Relaxed structures from a DFT study of Si (Fd-3m) with N on 1.56% of the Si sites (7.7×10²⁰ cm⁻³); periodic array of neutral dopants, at the undoped r2SCAN lattice

They can include metastable forms, forms that only their symmetry keeps from distorting, and reference structures, such as a clean host or a free molecule. Many lattices were held, and may come from another functional.

A doped cell (1 N and 63 Si atoms), relaxed in r2SCAN on the undoped crystal's lattice:
64
Lattice="10.8887 0 0 0 10.8887 0 0 0 10.8887" pbc="T T T"
Si 0.748 0.675 0.613
Si 6.058 0.686 0.613
Si 3.408 3.336 0.613
Si 3.397 8.914 0.613
Si 8.851 3.4 0.678
Si 0.683 6.121 0.678
Si 6.122 6.129 0.678
Si 8.843 8.85 0.678
Si 4.765 2.042 2.037
Si 10.24 2.038 2.01
Si 2.046 4.732 2.01
Si 7.487 4.765 2.043
Si 4.76 7.518 2.01
Si 10.207 7.485 2.043
Si 2.041 10.207 2.037
Si 7.454 10.212 2.01
Si 3.403 0.681 3.403
Si 8.847 0.681 3.403
Si 0.683 3.4 3.399
Si 6.122 3.4 3.407
Si 3.403 6.125 3.403
Si 8.847 6.125 3.403
Si 0.683 8.85 3.407
Si 6.122 8.85 3.399
Si 2.041 2.042 4.768
Si 7.454 2.038 4.796
Si 4.76 4.732 4.796
Si 10.207 4.765 4.763
Si 2.046 7.518 4.796
Si 7.487 7.485 4.763
Si 4.765 10.207 4.768
Si 10.24 10.212 4.796
Si 8.843 3.4 6.128
Si 0.683 6.129 6.128
Si 6.122 6.121 6.128
Si 8.851 8.85 6.128
Si 0.748 0.686 6.192
Si 6.058 0.675 6.192
Si 3.397 3.336 6.192
Si 3.408 8.914 6.192
Si 10.212 2.042 7.485
Si 7.454 4.732 7.49
Si 2.041 4.76 7.485
Si 4.765 7.49 7.485
Si 10.24 7.518 7.49
Si 7.482 10.207 7.485
Si 4.582 1.86 7.667
Si 2.223 10.39 7.667
N 3.403 0.681 8.847
Si 8.847 0.681 8.847
Si 0.748 3.336 8.842
Si 3.403 6.125 8.847
Si 8.847 6.125 8.847
Si 6.058 8.914 8.842
Si 6.058 3.336 8.853
Si 0.748 8.914 8.853
Si 2.223 1.86 10.027
Si 4.582 10.39 10.027
Si 7.482 2.042 10.209
Si 10.24 4.732 10.204
Si 4.765 4.76 10.209
Si 2.041 7.49 10.209
Si 7.454 7.518 10.204
Si 10.212 10.207 10.209

A doped cell (1 N and 63 Si atoms, net moment 1 μB), relaxed in r2SCAN on the undoped crystal's lattice:
64
Lattice="10.8887 0 0 0 10.8887 0 0 0 10.8887" pbc="T T T"
Si 6.005 0.688 0.583
Si 3.409 3.284 0.584
Si 0.69 0.643 0.671
Si 8.846 3.387 0.668
Si 0.668 6.087 0.693
Si 6.108 6.125 0.668
Si 8.809 8.835 0.693
Si 3.365 8.858 0.67
Si 4.763 2.042 2.044
Si 10.231 2.041 2.018
Si 2.055 4.705 2
Si 7.495 4.774 2.019
Si 4.762 7.51 2.018
Si 10.202 7.48 2.048
Si 7.426 10.222 1.999
Si 2.019 10.187 2.072
Si 3.398 0.677 3.408
Si 8.87 0.676 3.38
Si 0.693 3.387 3.403
Si 6.136 3.414 3.382
Si 3.397 6.148 3.38
Si 8.845 6.124 3.404
Si 0.668 8.835 3.441
Si 6.109 8.859 3.403
Si 7.521 2.062 4.728
Si 4.784 4.8 4.729
Si 2.054 2.039 4.784
Si 10.23 4.774 4.754
Si 2.055 7.529 4.823
Si 7.495 7.509 4.755
Si 4.761 10.221 4.784
Si 10.25 10.222 4.823
Si 6.163 0.7 6.087
Si 3.422 3.441 6.087
Si 8.868 3.414 6.114
Si 0.693 6.125 6.141
Si 6.136 6.146 6.114
Si 8.847 8.86 6.141
Si 0.779 0.687 6.244
Si 3.409 8.946 6.245
Si 4.884 2.163 7.366
Si 10.207 2.042 7.486
Si 2.055 4.744 7.489
Si 7.521 4.799 7.466
Si 4.764 7.485 7.485
Si 10.232 7.51 7.488
Si 7.466 10.221 7.489
Si 2.182 10.351 7.82
Si 0.778 3.284 8.841
Si 6.163 3.441 8.828
Si 6.005 8.946 8.841
Si 8.843 0.677 8.851
Si 3.399 6.121 8.851
Si 8.87 6.148 8.852
Si 0.691 8.858 8.886
N 3.074 0.356 9.177
Si 2.181 1.711 10.069
Si 4.43 10.351 10.068
Si 7.466 2.039 10.195
Si 4.76 4.744 10.195
Si 10.25 4.705 10.195
Si 2.02 7.456 10.23
Si 7.426 7.53 10.195
Si 10.177 10.187 10.23
